Relaxed structures: TiSnS2Se2

Sheets with different numbers of (100) layers were taken from layered TiSnS2Se2, stacked as in the bulk. Indices refer to the conventional cell of the ordered crystal (Pm). Each sheet stands free in vacuum, and its atoms and in-plane lattice relaxed.

TiSnS2Se2 (Pm), relaxed in PBE+D3(BJ) (GPAW):
{"group": "Pm", "cell": {"a": 5.728, "b": 3.572, "c": 6.423, "beta": 90.45}, "sites": [["S", "1a", 0.2472, 0, 0.6529], ["S", "1b", 0.7465, 0.5, 0.8076], ["Se", "1a", 0.734, 0, 0.3469], ["Se", "1b", 0.2716, 0.5, 0.182], ["Sn", "1a", 0.9889, 0, 0.9976], ["Ti", "1b", 0.0119, 0.5, 0.5131]]}

A sheet of TiSnS2Se2 (Pm), 1 layer, relaxed in PBE+D3(BJ) (GPAW):
6
Lattice="3.532 0 0 0 6.4138 0 0 0 16.0822" pbc="T T F"
Se 0 4.178 6.459
S 1.766 1.247 6.564
Sn 0 6.405 7.934
Ti 1.766 3.13 8.127
S 0 2.222 9.457
Se 1.766 5.266 9.606

A sheet of TiSnS2Se2 (Pm), 2 layers, relaxed in PBE+D3(BJ) (GPAW):
12
Lattice="3.5339 0 0 0 6.4124 0 0 0 21.824" pbc="T T F"
Se 0 4.173 6.382
S 1.767 1.294 6.487
Sn 0 0.001 7.808
Ti 1.767 3.159 8.096
S 0 2.239 9.395
Se 1.767 5.315 9.506
Se 0 4.213 12.295
S 1.767 1.243 12.38
Sn 0 0.032 13.799
Ti 1.767 3.137 13.896
S 0 2.251 15.269
Se 1.767 5.262 15.431
